Relaxed structures: Pd2Au7CuSn6

In Pd2Au7CuSn6, one Au atom in 14 (site 6 of 7) was replaced by Li or Ag. All runs used one cell of 32 atoms, in which the atoms and the lattice relaxed.

Pd2Au7CuSn6 (Pm), relaxed in r2SCAN (doubtful: the cells may differ in a second way, such as a distortion that only some of them made, so their differences needn't come from the stated change):
{"group": "Pm", "cell": {"a": 7.89, "b": 4.356, "c": 9.658, "beta": 103.71}, "sites": [["Au", "1a", 0.0559, 0, 0.7748], ["Au", "1a", 0.1189, 0, 0.0796], ["Au", "1a", 0.7815, 0, 0.1568], ["Au", "1a", 0.9089, 0, 0.4566], ["Au", "1b", 0.3657, 0.5, 0.4385], ["Au", "1b", 0.4671, 0.5, 0.7454], ["Au", "1b", 0.668, 0.5, 0.311], ["Cu", "1b", 0.616, 0.5, 0.0236], ["Pd", "1a", 0.5982, 0, 0.5685], ["Pd", "1b", 0.9102, 0.5, 0.9157], ["Sn", "1a", 0.26, 0, 0.5865], ["Sn", "1a", 0.4424, 0, 0.2567], ["Sn", "1a", 0.694, 0, 0.8657], ["Sn", "1b", 0.0336, 0.5, 0.2583], ["Sn", "1b", 0.2614, 0.5, 0.9399], ["Sn", "1b", 0.8181, 0.5, 0.6223]]}

Pd2Au7CuSn6 (Pm), relaxed in PBEsol:
{"group": "Pm", "cell": {"a": 7.962, "b": 4.252, "c": 9.421, "beta": 101.76}, "sites": [["Au", "1a", 0.0485, 0, 0.7758], ["Au", "1a", 0.1202, 0, 0.0852], ["Au", "1a", 0.7868, 0, 0.1522], ["Au", "1a", 0.9159, 0, 0.4565], ["Au", "1b", 0.3691, 0.5, 0.4296], ["Au", "1b", 0.4647, 0.5, 0.7408], ["Au", "1b", 0.6782, 0.5, 0.3216], ["Cu", "1b", 0.6017, 0.5, 0.0279], ["Pd", "1a", 0.5965, 0, 0.5541], ["Pd", "1b", 0.9078, 0.5, 0.936], ["Sn", "1a", 0.2598, 0, 0.584], ["Sn", "1a", 0.45, 0, 0.2374], ["Sn", "1a", 0.6865, 0, 0.8583], ["Sn", "1b", 0.0388, 0.5, 0.2695], ["Sn", "1b", 0.2564, 0.5, 0.9386], ["Sn", "1b", 0.819, 0.5, 0.6325]]}

Pd2Au7CuSn6 (Pm), relaxed in HSE06 (doubtful: the cells may differ in a second way, such as a distortion that only some of them made, so their differences needn't come from the stated change):
{"group": "Pm", "cell": {"a": 7.885, "b": 4.375, "c": 9.585, "beta": 103.39}, "sites": [["Au", "1a", 0.044, 0, 0.7682], ["Au", "1a", 0.1211, 0, 0.0755], ["Au", "1a", 0.7881, 0, 0.1581], ["Au", "1a", 0.9128, 0, 0.4572], ["Au", "1b", 0.367, 0.5, 0.4362], ["Au", "1b", 0.471, 0.5, 0.746], ["Au", "1b", 0.6756, 0.5, 0.3197], ["Cu", "1b", 0.6079, 0.5, 0.0306], ["Pd", "1a", 0.5984, 0, 0.5659], ["Pd", "1b", 0.9056, 0.5, 0.9219], ["Sn", "1a", 0.2637, 0, 0.5874], ["Sn", "1a", 0.4482, 0, 0.2496], ["Sn", "1a", 0.6909, 0, 0.8662], ["Sn", "1b", 0.0364, 0.5, 0.2573], ["Sn", "1b", 0.2536, 0.5, 0.934], ["Sn", "1b", 0.8158, 0.5, 0.6262]]}

Li substituting for Au (site 6 of 7) in Pd2Au7CuSn6 (Pm), 1 in 14, relaxed in r2SCAN (doubtful: the reference from which the result counts may be unsound):
32
Lattice="0 -8.4602 0 8.0049 -4.2301 -0.6584 -1.0189 4.2301 9.4162" pbc="T T T"
Sn 5.885 -6.345 0.022
Sn 5.927 -10.575 0.13
Pd 0.681 -6.345 0.569
Pd 0.722 -2.115 0.597
Sn 2.383 -8.45 1.112
Sn 2.383 -4.241 1.112
Au 7.306 -8.421 1.467
Au 7.306 -4.27 1.467
Au 4.08 -6.345 2.089
Au 4.03 -2.115 2.141
Sn 1.03 -6.345 3.295
Sn 1.082 -2.115 3.362
Sn 5.47 -8.447 3.469
Sn 5.47 -4.243 3.469
Pd 2.744 -4.265 3.923
Pd 2.744 0.035 3.923
Au 4.411 -2.115 5.039
Au 4.39 -6.345 5.069
Au 0.1 -4.284 5.056
Au 0.1 0.054 5.056
Li 1.804 -6.345 6.016
Au 1.823 -2.115 6.228
Sn 6.936 -2.115 6.155
Sn 6.971 -6.345 6.258
Sn 3.634 -4.274 6.864
Sn 3.634 0.044 6.864
Au 0.942 -4.421 7.791
Au 0.942 0.19 7.791
Au 6.161 -4.21 7.985
Au 6.161 -0.02 7.985
Cu 2.193 -2.115 8.897
Cu 2.33 2.115 8.924

Li substituting for Au (site 6 of 7) in Pd2Au7CuSn6 (Pm), 1 in 14, relaxed in PBEsol:
32
Lattice="0 -8.3882 0 7.9777 -4.1941 -0.6278 -0.9903 4.1941 9.285" pbc="T T T"
Sn 5.864 -6.291 0.055
Sn 5.914 -10.485 0.161
Pd 0.7 -6.291 0.512
Pd 0.743 -2.097 0.505
Sn 2.404 -8.381 1.101
Sn 2.404 -4.201 1.101
Au 7.347 -8.345 1.473
Au 7.347 -4.237 1.473
Au 4.051 -6.291 2.101
Au 4.004 -2.097 2.13
Sn 1.055 -6.291 3.247
Sn 1.083 -2.097 3.294
Sn 5.471 -8.383 3.44
Sn 5.471 -4.2 3.44
Pd 2.753 -4.21 3.919
Pd 2.753 0.016 3.919
Au 4.363 -6.291 5.011
Au 0.113 -4.244 4.982
Au 4.398 -2.097 5.005
Au 0.113 0.049 4.982
Li 1.798 -6.291 5.949
Au 1.821 -2.097 6.117
Sn 6.912 -2.097 6.084
Sn 6.936 -6.291 6.159
Sn 3.623 -4.253 6.832
Sn 3.623 0.059 6.832
Au 0.912 -4.351 7.688
Au 0.912 0.157 7.688
Au 6.155 -4.181 7.912
Au 6.155 -0.013 7.912
Cu 2.369 2.097 8.737
Cu 2.232 -2.097 8.756

Li substituting for Au (site 6 of 7) in Pd2Au7CuSn6 (Pm), 1 in 14, relaxed in HSE06 (doubtful: the reference from which the result counts may be unsound):
32
Lattice="0 -8.4996 0 8.0102 -4.2498 -0.6594 -1.0254 4.2498 9.3597" pbc="T T T"
Sn 5.905 -6.375 0.057
Sn 5.953 -10.625 0.159
Pd 0.692 -6.375 0.524
Pd 0.73 -2.125 0.566
Sn 2.377 -8.493 1.089
Sn 2.377 -4.257 1.089
Au 7.362 -8.463 1.499
Au 7.362 -4.286 1.499
Au 4.048 -6.375 2.078
Au 3.999 -2.125 2.11
Sn 1.073 -6.375 3.252
Sn 1.11 -2.125 3.32
Sn 5.458 -8.492 3.45
Sn 5.458 -4.257 3.45
Pd 2.763 -4.285 3.921
Pd 2.763 0.036 3.921
Au 4.412 -6.375 5.047
Au 0.097 -4.322 5.002
Au 4.422 -2.125 5.015
Au 0.097 0.072 5.002
Li 1.799 -6.375 5.975
Au 1.804 -2.125 6.126
Sn 6.934 -2.125 6.143
Sn 6.974 -6.375 6.247
Sn 3.607 -4.29 6.837
Sn 3.607 0.041 6.837
Au 0.882 -4.407 7.724
Au 0.882 0.158 7.724
Au 6.122 -4.225 7.982
Au 6.122 -0.025 7.982
Cu 2.217 -2.125 8.797
Cu 2.348 2.125 8.783

Ag substituting for Au (site 6 of 7) in Pd2Au7CuSn6 (Pm), 1 in 14, relaxed in r2SCAN (doubtful: the reference from which the result counts may be unsound):
32
Lattice="0 -8.5308 0 7.9919 -4.2654 -0.7106 -1.0733 4.2654 9.462" pbc="T T T"
Sn 5.878 -10.663 0.028
Sn 5.879 -6.398 0.039
Pd 0.653 -6.398 0.553
Pd 0.679 -2.133 0.656
Sn 2.347 -8.519 1.122
Sn 2.347 -4.277 1.122
Au 7.287 -8.53 1.427
Au 7.287 -4.267 1.427
Au 4.029 -6.398 2.07
Au 4.025 -2.133 2.071
Sn 0.982 -6.398 3.305
Sn 5.449 -8.527 3.417
Sn 5.449 -4.269 3.417
Sn 1.089 -2.133 3.387
Pd 2.722 -4.33 3.919
Pd 2.722 0.064 3.919
Au 4.396 -2.133 4.942
Au 4.48 -6.398 4.997
Au 0.063 -4.274 5.083
Au 0.063 0.008 5.083
Ag 1.844 -6.398 6.103
Au 1.825 -2.133 6.229
Sn 6.882 -2.133 6.191
Sn 6.945 -6.398 6.273
Sn 3.601 -4.255 6.808
Sn 3.601 -0.011 6.808
Au 0.863 -4.344 7.865
Au 0.863 0.079 7.865
Au 6.077 -4.233 7.998
Au 6.077 -0.033 7.998
Cu 2.137 -2.133 8.937
Cu 2.156 2.133 8.964

Ag substituting for Au (site 6 of 7) in Pd2Au7CuSn6 (Pm), 1 in 14, relaxed in PBEsol:
32
Lattice="0 -8.4583 0 7.9574 -4.2291 -0.6826 -1.0466 4.2291 9.3371" pbc="T T T"
Sn 5.862 -10.573 0.063
Sn 5.855 -6.344 0.061
Pd 0.672 -6.344 0.506
Pd 0.698 -2.115 0.546
Sn 2.365 -8.45 1.108
Sn 2.365 -4.237 1.108
Au 7.322 -8.445 1.438
Au 7.322 -4.242 1.438
Au 4 -6.344 2.074
Au 3.992 -2.115 2.069
Sn 1.011 -6.344 3.263
Sn 1.082 -2.115 3.31
Sn 5.44 -8.459 3.391
Sn 5.44 -4.229 3.391
Pd 2.727 -4.269 3.913
Pd 2.727 0.04 3.913
Au 4.43 -6.344 4.949
Au 4.379 -2.115 4.915
Au 0.077 -4.231 5.012
Au 0.077 0.002 5.012
Ag 1.82 -6.344 6.03
Au 1.821 -2.115 6.122
Sn 6.855 -2.115 6.122
Sn 6.899 -6.344 6.175
Sn 3.582 -4.234 6.786
Sn 3.582 0.005 6.786
Au 0.834 -4.286 7.758
Au 0.834 0.057 7.758
Au 6.067 -4.21 7.93
Au 6.067 -0.019 7.93
Cu 2.168 -2.115 8.798
Cu 2.199 2.115 8.796

Ag substituting for Au (site 6 of 7) in Pd2Au7CuSn6 (Pm), 1 in 14, relaxed in HSE06 (doubtful: the reference from which the result counts may be unsound):
32
Lattice="0 -8.5996 0 7.9751 -4.2998 -0.7271 -1.0947 4.2998 9.4154" pbc="T T T"
Sn 5.888 -10.749 0.056
Sn 5.888 -6.45 0.067
Pd 0.658 -6.45 0.533
Pd 0.689 -2.15 0.616
Sn 2.334 -8.588 1.083
Sn 2.334 -4.311 1.083
Au 7.328 -8.593 1.458
Au 7.328 -4.306 1.458
Au 3.985 -6.45 2.045
Au 3.974 -2.15 2.04
Sn 1.018 -6.45 3.274
Sn 1.11 -2.15 3.337
Sn 5.412 -8.603 3.387
Sn 5.412 -4.296 3.387
Pd 2.727 -4.356 3.891
Pd 2.727 0.056 3.891
Au 4.386 -2.15 4.913
Au 4.464 -6.45 4.958
Au 0.056 -4.306 5.033
Au 0.056 0.006 5.033
Ag 1.812 -6.45 6.058
Au 1.791 -2.15 6.146
Sn 6.845 -2.15 6.195
Sn 6.902 -6.45 6.256
Sn 3.554 -4.285 6.773
Sn 3.554 -0.015 6.773
Au 0.782 -4.36 7.789
Au 0.782 0.06 7.789
Au 6.007 -4.272 8.003
Au 6.007 -0.028 8.003
Cu 2.13 -2.15 8.838
Cu 2.147 2.15 8.846
